Relaxed structures: Fe2PtPd

In Fe2PtPd, one Pt atom in 8 was replaced by Ni, Zn or Au. All runs used one cell of 32 atoms, in which the atoms and the lattice relaxed.

Fe2PtPd (P2/m), spin-polarized, relaxed in PBEsol:
{"group": "P2/m", "cell": {"a": 5.364, "b": 2.681, "c": 7.872, "beta": 109.84}, "sites": [["Fe", "1c", 0, 0, 0.5], ["Fe", "1g", 0.5, 0, 0.5], ["Fe", "2m", 0.2544, 0, 0.9999], ["Pd", "2n", 0.1236, 0.5, 0.247], ["Pt", "2n", 0.3738, 0.5, 0.7478]]}

Ni substituting for Pt in Fe2PtPd (P2/m), 1 in 8, spin-polarized, relaxed in PBEsol:
32
Lattice="5.3384 -0.0024 5.3306 -5.3384 0.0024 5.3306 2.6725 -7.3987 0" pbc="T T T"
Pd 2.72 -5.568 1.333
Pd 0.002 -1.831 1.333
Fe 4.054 -7.381 2.639
Fe 1.314 -7.393 2.666
Fe -1.333 -3.704 2.669
Fe 1.335 -3.707 2.67
Pt 5.341 -5.532 3.943
Pd 2.671 -5.568 3.998
Pt -2.668 -1.874 3.999
Pt 2.67 -1.877 3.997
Pd 0.001 -1.823 3.999
Pt 0.002 -5.529 4.053
Fe 4.034 -7.392 5.327
Fe 6.653 -7.395 5.33
Fe 4.005 -3.706 5.326
Fe -1.285 -7.378 5.357
Fe 1.289 -7.379 5.355
Fe -1.305 -3.717 5.359
Fe 1.309 -3.718 5.36
Pd 2.623 -5.566 6.663
Ni 0.002 -5.534 6.663
Pt 5.341 -5.53 6.663
Pt -2.668 -1.876 6.663
Pt 2.669 -1.872 6.663
Pd 0 -1.818 6.663
Fe 1.289 -7.379 7.972
Fe 4.034 -7.392 7.999
Fe -1.305 -3.717 7.967
Fe 1.309 -3.718 7.966
Pd 2.671 -5.568 9.329
Pd 0.001 -1.823 9.327
Fe 1.335 -3.707 10.656

Ni substituting for Pt in Fe2PtPd (P2/m), 1 in 8, spin-polarized, relaxed in r2SCAN:
32
Lattice="5.4301 0.0042 5.4316 -5.4301 -0.0042 5.4316 2.7092 -7.4125 0" pbc="T T T"
Pd 2.757 -5.579 1.358
Pd -0.002 -1.828 1.358
Fe 1.306 -7.408 2.714
Fe 4.13 -7.395 2.676
Fe -1.369 -3.714 2.73
Fe 1.348 -3.711 2.742
Pt 5.426 -5.519 4.018
Pd 2.711 -5.596 4.073
Pt -0.004 -5.523 4.13
Pt -2.717 -1.904 4.076
Pt 2.713 -1.9 4.071
Pd -0.002 -1.805 4.077
Fe 4.134 -7.405 5.414
Fe 6.736 -7.403 5.434
Fe 4.061 -3.709 5.418
Fe -1.3 -7.4 5.472
Fe 1.266 -7.395 5.454
Fe -1.315 -3.727 5.473
Fe 1.326 -3.726 5.484
Pd 2.665 -5.612 6.789
Ni -0.004 -5.54 6.789
Pt 5.426 -5.503 6.789
Pt -2.718 -1.92 6.789
Pt 2.714 -1.889 6.789
Pd -0.001 -1.777 6.789
Fe 1.266 -7.395 8.125
Fe -1.315 -3.727 8.106
Fe 1.326 -3.726 8.095
Fe 4.134 -7.405 8.165
Pd 2.711 -5.596 9.506
Pd -0.002 -1.805 9.502
Fe 1.348 -3.711 10.837

Ni substituting for Pt in Fe2PtPd (P2/m), 1 in 8, spin-polarized, relaxed in HSE06 (doubtful: the cells may be in different spin or electronic states, so their differences needn't come from the stated change):
32
Lattice="5.5409 -0.0047 5.5386 -5.5409 0.0047 5.5386 2.7771 -7.3585 0" pbc="T T T"
Pd 2.767 -5.606 1.385
Pd 0.01 -1.756 1.385
Fe 4.28 -7.337 2.731
Fe -1.381 -3.677 2.781
Fe 1.384 -3.677 2.817
Fe -1.5 -0.015 2.818
Pt 5.55 -5.443 4.106
Pd 2.754 -5.597 4.16
Pt 0.009 -5.438 4.201
Pt -2.762 -1.923 4.155
Pt 2.779 -1.928 4.153
Pd 0.012 -1.752 4.169
Fe 4.3 -7.339 5.526
Fe 4.16 -3.682 5.527
Fe 4.04 -0.019 5.49
Fe -1.261 -7.332 5.577
Fe -1.347 -3.713 5.578
Fe 1.255 -7.339 5.653
Fe 1.367 -3.697 5.66
Pd 2.732 -5.591 6.923
Ni -0.013 -5.469 6.923
Pt 5.556 -5.413 6.923
Pt -2.781 -1.976 6.923
Pt 2.798 -1.877 6.923
Pd 0.013 -1.737 6.923
Fe 1.255 -7.339 8.193
Fe 1.367 -3.697 8.187
Fe 4.3 -7.339 8.321
Fe -1.347 -3.713 8.269
Pd 2.754 -5.597 9.686
Pd 0.012 -1.752 9.678
Fe 1.384 -3.677 11.029

Zn substituting for Pt in Fe2PtPd (P2/m), 1 in 8, spin-polarized, relaxed in PBEsol:
32
Lattice="5.3342 -0.0021 5.3257 -5.3342 0.0021 5.3257 2.67 -7.4524 0" pbc="T T T"
Fe 1.339 -3.73 0.004
Pd 2.715 -5.612 1.331
Pd 0 -1.843 1.331
Fe 1.312 -7.448 2.663
Fe 1.339 -3.73 2.659
Fe 1.355 -0.006 2.667
Pt 5.336 -5.571 3.949
Pt 0.002 -5.568 4.04
Pd 2.669 -5.606 3.994
Pt -2.667 -1.878 3.994
Pt 2.667 -1.88 3.995
Pd 0.001 -1.848 3.993
Fe 6.646 -7.45 5.325
Fe 4.024 -7.449 5.329
Fe -1.333 -3.719 5.33
Fe 1.333 -3.721 5.328
Fe 4.001 -3.731 5.326
Fe -3.979 -0.004 5.322
Fe -1.351 -0.007 5.325
Zn 0.003 -5.575 6.657
Pd 2.624 -5.608 6.657
Pt 5.337 -5.571 6.657
Pt -2.667 -1.871 6.657
Pd 0.002 -1.852 6.657
Pt 2.669 -1.884 6.657
Fe 4.024 -7.449 7.986
Fe -1.333 -3.719 7.985
Fe 1.333 -3.721 7.987
Fe 4.001 -3.731 7.988
Fe -1.351 -0.007 7.989
Pd 2.669 -5.606 9.32
Pd 0.001 -1.848 9.321

Zn substituting for Pt in Fe2PtPd (P2/m), 1 in 8, spin-polarized, relaxed in r2SCAN:
32
Lattice="5.4216 0.0029 5.4088 -5.4216 -0.0029 5.4088 2.7069 -7.4919 0" pbc="T T T"
Pd 2.76 -5.667 1.352
Pd -0.002 -1.839 1.352
Fe 1.307 -7.488 2.706
Fe -1.357 -3.749 2.708
Fe 1.365 -3.747 2.696
Fe 1.383 -0.012 2.721
Pt 5.419 -5.581 3.997
Pt -0.003 -5.584 4.116
Pd 2.708 -5.647 4.057
Pt -2.712 -1.894 4.056
Pd -0.001 -1.856 4.056
Pt 2.71 -1.891 4.057
Fe 4.096 -7.489 5.417
Fe 6.729 -7.486 5.407
Fe -4.057 -3.749 5.418
Fe -1.37 -3.736 5.421
Fe 1.353 -3.736 5.408
Fe 4.065 -3.747 5.405
Fe -4.039 -0.015 5.392
Fe -1.373 -0.014 5.404
Zn -0.003 -5.603 6.761
Pd 2.656 -5.644 6.761
Pt 5.419 -5.579 6.761
Pt -2.712 -1.873 6.761
Pd 0 -1.863 6.761
Pt 2.711 -1.909 6.761
Fe 4.096 -7.489 8.105
Fe -1.37 -3.736 8.101
Fe 1.353 -3.736 8.114
Fe -1.373 -0.014 8.118
Pd 2.708 -5.647 9.465
Pd -0.001 -1.856 9.466

Zn substituting for Pt in Fe2PtPd (P2/m), 1 in 8, spin-polarized, relaxed in HSE06 (doubtful: the cells may be in different spin or electronic states, so their differences needn't come from the stated change):
32
Lattice="5.5158 0.0154 5.5215 -5.5158 -0.0154 5.5215 2.7364 -7.4638 0" pbc="T T T"
Fe 1.396 -3.741 0.134
Pd 2.809 -5.755 1.38
Pd 0.02 -1.752 1.38
Fe 1.396 -3.741 2.627
Fe 4.056 -3.706 2.741
Fe -1.361 -3.728 2.769
Fe -1.499 -0.011 2.764
Fe 1.44 -0.018 2.86
Pd 2.737 -5.647 4.138
Pt 5.493 -5.523 4.073
Pt -2.76 -1.905 4.148
Pd 0.018 -1.854 4.141
Pt 2.756 -1.89 4.135
Pt -0.023 -5.538 4.209
Fe -4.076 -0.034 5.423
Fe -1.459 -3.722 5.541
Fe 1.383 -3.714 5.457
Fe 4.154 -3.713 5.513
Fe -1.351 -0.026 5.516
Fe 4.017 0.005 5.518
Fe 4.144 -7.452 5.654
Zn -0.032 -5.564 6.902
Pd 2.642 -5.541 6.902
Pt 5.48 -5.528 6.902
Pt 2.746 -1.957 6.902
Pd 0.01 -1.944 6.902
Pt -2.755 -1.802 6.902
Fe 4.144 -7.452 8.15
Fe 1.383 -3.714 8.347
Fe -1.351 -0.026 8.288
Pd 2.737 -5.647 9.666
Pd 0.018 -1.854 9.663

Au substituting for Pt in Fe2PtPd (P2/m), 1 in 8, spin-polarized, relaxed in PBEsol:
32
Lattice="5.3606 -0.0025 5.3594 -5.3606 0.0025 5.3594 2.6839 -7.4435 0" pbc="T T T"
Pd 2.681 -5.605 1.34
Pd 0 -1.842 1.34
Fe -1.339 -3.719 2.68
Fe 1.347 -3.718 2.675
Fe 3.999 -3.708 2.697
Fe -1.364 -0.001 2.68
Fe 1.345 -0.015 2.702
Pt 0.003 -5.561 4.015
Pd 2.683 -5.601 4.02
Pt 5.363 -5.564 4.024
Pt -2.679 -1.869 4.019
Pd 0.001 -1.851 4.019
Pt 2.681 -1.872 4.02
Fe -1.362 -3.705 5.342
Fe 1.36 -3.708 5.337
Fe -4.016 -0.012 5.337
Fe -1.339 -0.016 5.342
Fe -4.014 -3.716 5.364
Fe 4.022 -3.721 5.359
Fe 1.359 -0.002 5.364
Fe 3.996 -0.003 5.359
Au 0.003 -5.564 6.699
Pd 2.685 -5.6 6.699
Pt 5.363 -5.564 6.699
Pt -2.68 -1.858 6.699
Pd 0.002 -1.863 6.699
Pt 2.682 -1.881 6.699
Fe 1.359 -0.002 8.035
Fe 1.36 -3.708 8.062
Fe -1.339 -0.016 8.056
Pd 2.683 -5.601 9.379
Pd 0.001 -1.851 9.38

Au substituting for Pt in Fe2PtPd (P2/m), 1 in 8, spin-polarized, relaxed in r2SCAN:
32
Lattice="5.445 0.0039 5.4444 -5.445 -0.0039 5.4444 2.7172 -7.4816 0" pbc="T T T"
Fe 1.368 -3.736 0.012
Pd 2.719 -5.658 1.361
Pd -0.003 -1.834 1.361
Fe 1.368 -3.736 2.71
Fe 4.05 -3.721 2.734
Fe -1.405 -0.002 2.726
Fe 1.381 -0.017 2.754
Pt -0.004 -5.574 4.083
Pd 2.719 -5.642 4.083
Pt 5.441 -5.57 4.084
Pt -2.724 -1.892 4.082
Pd -0.001 -1.855 4.082
Pt 2.721 -1.888 4.084
Fe -1.395 -3.725 5.432
Fe 1.38 -3.725 5.421
Fe 4.081 -3.736 5.447
Fe -4.064 -0.021 5.413
Fe -1.37 -0.02 5.423
Fe 4.04 0.002 5.44
Fe 1.395 -0.003 5.45
Au -0.004 -5.584 6.806
Pd 2.719 -5.641 6.806
Pt 5.441 -5.575 6.806
Pt -2.725 -1.871 6.806
Pd 0 -1.866 6.806
Pt 2.722 -1.903 6.806
Fe 1.38 -3.725 8.19
Fe 4.081 -3.736 8.164
Fe -1.37 -0.02 8.188
Fe 1.395 -0.003 8.161
Pd 2.719 -5.642 9.528
Pd -0.001 -1.855 9.529

Au substituting for Pt in Fe2PtPd (P2/m), 1 in 8, spin-polarized, relaxed in HSE06 (doubtful: the cells may be in different spin or electronic states, so their differences needn't come from the stated change):
32
Lattice="5.5514 0.0113 5.596 -5.5514 -0.0113 5.596 2.7602 -7.4061 0" pbc="T T T"
Fe 1.389 -3.696 0.02
Pd 2.755 -5.633 1.399
Pd -0.028 -1.763 1.399
Fe 1.389 -3.696 2.778
Fe 4.117 -3.673 2.806
Fe 1.439 -0.029 2.832
Fe 1.256 -7.387 2.861
Pd 2.767 -5.59 4.195
Pt -0.026 -5.448 4.196
Pt 5.526 -5.437 4.198
Pt -2.762 -1.938 4.191
Pt 2.789 -1.926 4.203
Pd -0.005 -1.839 4.196
Fe 6.807 -7.375 5.533
Fe -1.435 -3.684 5.588
Fe 1.412 -3.687 5.587
Fe 4.159 -3.698 5.615
Fe -4.113 -0.041 5.562
Fe -1.42 -0.016 5.554
Fe 1.49 -0.01 5.588
Pd 2.764 -5.624 6.995
Au -0.026 -5.495 6.995
Pt 5.53 -5.491 6.995
Pt -2.771 -1.91 6.995
Pt 2.796 -1.905 6.995
Pd -0.005 -1.844 6.995
Fe 1.412 -3.687 8.403
Fe 4.159 -3.698 8.375
Fe -1.42 -0.016 8.436
Fe 1.49 -0.01 8.402
Pd 2.767 -5.59 9.795
Pd -0.005 -1.839 9.794
